Triclinic Rb2In2SiGe3O12 from first principles

Rb2In2SiGe3O12 was modelled from KInGe2O6 (C2/c) by replacing 25% of the Ge by Si in an ordered pattern, then replacing K by Rb.

Structure relaxed by r2SCAN in our DFT code. Also run on that structure: the hybrid HSE06 (our DFT code). Relaxed separately: PBEsol (our DFT code).

Computing times, on virtual CPUs of a shared AMD EPYC server
Method | k-points | One run
r2SCAN (our DFT code) | 3×3×4 | 2.1 min on 1 CPU
PBEsol (our DFT code) | 3×3×4 | 74 s on 1 CPU
r2SCAN+D3(BJ) (our DFT code) | 3×3×4 | 49 s on 1 CPU
HSE06 (our DFT code) | 2×2×2 | 58 s on 1 CPU
HISS+SOC (our DFT code) | 2×2×2 | 3.8 min on 2 CPUs
HSE06+BSE (VASP) | 4×4×5 | not given
One run is the wall time to compute the 20-atom cell from scratch, at fixed geometry with those k-points, plus any analysis of its bands, orbitals and charges, which differs between methods. The time of a method with +BSE in its name includes its semilocal bands and screening, but not the run whose gap it borrows.

Property | Method and value
Band gap (eV) | r2SCAN gives 3.30, HSE06 gives 4.43, PBEsol gives 2.57
Formation energy (eV/atom) | r2SCAN gives −2.051, PBEsol gives −1.905
Volume per atom (Å³) | r2SCAN gives 13.61, PBEsol gives 13.61
Mean static permittivity | r2SCAN gives 7.8, PBEsol gives 8.7

In r2SCAN the gap is nearly direct; the valence edge is mainly O p. Excitons were added by the Bethe-Salpeter equation (HSE06+BSE, in VASP), on PBEsol bands moved rigidly to the gap of HSE06. The equation's k-mesh and limited bands can put its refractive index 5% off, or 10% near the absorption edge. HSE06's gap is often 1 to 3 eV too narrow in a wide-gap crystal, and about 1 eV in a thin film, which puts the excitons too low by as much, and an index up to 15% too high. In HSE06+BSE, the mean refractive index at 589 nm is 1.89.

At 0 K, r2SCAN finds no imaginary vibration at the zone centre.

The crystal is triclinic (P1). Its primitive cell in fractional coordinates:
a, b, c = 7.032, 7.113, 5.62 Å; α, β, γ = 100.01°, 100.32°, 86.24°
O 0.6697 0.5486 0.6177
O 0.3113 0.4485 0.372
O 0.4609 0.3221 0.8759
O 0.5483 0.6708 0.119
O 0.152 0.1723 0.5261
O 0.8629 0.8347 0.4605
O 0.8327 0.8645 0.9587
O 0.1653 0.1583 0.0454
O 0.9133 0.3888 0.2549
O 0.0945 0.591 0.7748
O 0.5886 0.0958 0.2642
O 0.3936 0.9003 0.7459
Rb 0.8164 0.1972 0.7458
Rb 0.1963 0.8141 0.2476
Si 0.1312 0.3017 0.3035
Ge 0.8702 0.6959 0.6945
Ge 0.6932 0.8718 0.1927
Ge 0.304 0.131 0.8054
In 0.39 0.599 0.7456
In 0.6055 0.3935 0.2497